Relaxed structures: Si5C3Ge2

The amount of N in Si5C3Ge2 was varied, by putting it in place of one C atom (site 1 of 2) in cells of 50 and 20 atoms. In each cell the atoms and the lattice relaxed.

Si5C3Ge2 (I-4m2), relaxed in LAK (VASP):
{"group": "I-4m2", "cell": {"a": 3.409, "c": 24.702}, "sites": [["C", "2b", 0, 0, 0.5], ["C", "4e", 0, 0, 0.2906], ["Ge", "4e", 0, 0, 0.1045], ["Si", "2c", 0, 0.5, 0.25], ["Si", "4f", 0, 0.5, 0.0418], ["Si", "4f", 0, 0.5, 0.6672]]}

N substituting for C (site 1 of 2) in Si5C3Ge2 (I-4m2), 6.67% N, relaxed in PBEsol (VASP):
{"group": "I-4", "cell": {"a": 7.46, "c": 24.82}, "sites": [["C", "4e", 0, 0, 0.2098], ["C", "8g", 0.0921, 0.2989, 0.4994], ["C", "8g", 0.1, 0.3002, 0.7092], ["C", "8g", 0.1002, 0.3007, 0.2909], ["Ge", "4e", 0, 0, 0.3953], ["Ge", "8g", 0.0975, 0.2976, 0.8963], ["Ge", "8g", 0.1007, 0.2954, 0.1036], ["N", "2a", 0, 0, 0], ["Si", "2c", 0, 0.5, 0.25], ["Si", "4f", 0, 0.5, 0.0407], ["Si", "4f", 0, 0.5, 0.6682], ["Si", "8g", 0.0992, 0.8013, 0.1687], ["Si", "8g", 0.1001, 0.7997, 0.7498], ["Si", "8g", 0.1009, 0.7988, 0.3316], ["Si", "8g", 0.1012, 0.7957, 0.9629], ["Si", "8g", 0.1034, 0.8017, 0.5402]]}

N substituting for C (site 1 of 2) in Si5C3Ge2 (I-4m2), 6.67% N, relaxed in PBE+D3(BJ) (CP2K):
{"group": "I-4", "cell": {"a": 7.454, "c": 24.827}, "sites": [["C", "4e", 0, 0, 0.2099], ["C", "8g", 0.0916, 0.2988, 0.4994], ["C", "8g", 0.1001, 0.3001, 0.7094], ["C", "8g", 0.1003, 0.3007, 0.2908], ["Ge", "4e", 0, 0, 0.3952], ["Ge", "8g", 0.0974, 0.298, 0.8962], ["Ge", "8g", 0.1008, 0.2957, 0.1036], ["N", "2a", 0, 0, 0], ["Si", "2c", 0, 0.5, 0.25], ["Si", "4f", 0, 0.5, 0.0406], ["Si", "4f", 0, 0.5, 0.6685], ["Si", "8g", 0.0992, 0.8013, 0.1688], ["Si", "8g", 0.1001, 0.7998, 0.7498], ["Si", "8g", 0.1008, 0.7988, 0.3314], ["Si", "8g", 0.1016, 0.7948, 0.9629], ["Si", "8g", 0.1037, 0.8018, 0.5401]]}

N substituting for C (site 1 of 2) in Si5C3Ge2 (I-4m2), 16.7% N, relaxed in PBEsol (VASP):
{"group": "C222", "cell": {"a": 4.75, "b": 24.538, "c": 4.75}, "sites": [["C", "2c", 0, 0.5, 0.5], ["C", "4g", 0, 0.2091, 0], ["C", "4h", 0, 0.2909, 0.5], ["Ge", "4g", 0, 0.3968, 0], ["Ge", "4h", 0, 0.1032, 0.5], ["N", "2a", 0, 0, 0], ["Si", "4k", 0.25, 0.25, 0.7503], ["Si", "8l", 0.249, 0.4609, 0.7489], ["Si", "8l", 0.2493, 0.3321, 0.2505]]}

N substituting for C (site 1 of 2) in Si5C3Ge2 (I-4m2), 16.7% N, relaxed in LAK (VASP):
{"group": "C222", "cell": {"a": 4.839, "b": 24.472, "c": 4.838}, "sites": [["C", "2c", 0, 0.5, 0.5], ["C", "4g", 0, 0.209, 0], ["C", "4h", 0, 0.291, 0.5], ["Ge", "4g", 0, 0.3966, 0], ["Ge", "4h", 0, 0.1033, 0.5], ["N", "2a", 0, 0, 0], ["Si", "4k", 0.25, 0.25, 0.7503], ["Si", "8l", 0.2473, 0.4596, 0.7477], ["Si", "8l", 0.2493, 0.3333, 0.2508]]}

N substituting for C (site 1 of 2) in Si5C3Ge2 (I-4m2), 16.7% N, relaxed in PBE+D3(BJ) (CP2K):
{"group": "C222", "cell": {"a": 4.747, "b": 24.562, "c": 4.747}, "sites": [["C", "2c", 0, 0.5, 0.5], ["C", "4g", 0, 0.2093, 0], ["C", "4h", 0, 0.2908, 0.5], ["Ge", "4g", 0, 0.3966, 0], ["Ge", "4h", 0, 0.1035, 0.5], ["N", "2a", 0, 0, 0], ["Si", "4k", 0.25, 0.25, 0.7502], ["Si", "8l", 0.2481, 0.4608, 0.748], ["Si", "8l", 0.2495, 0.3319, 0.2503]]}
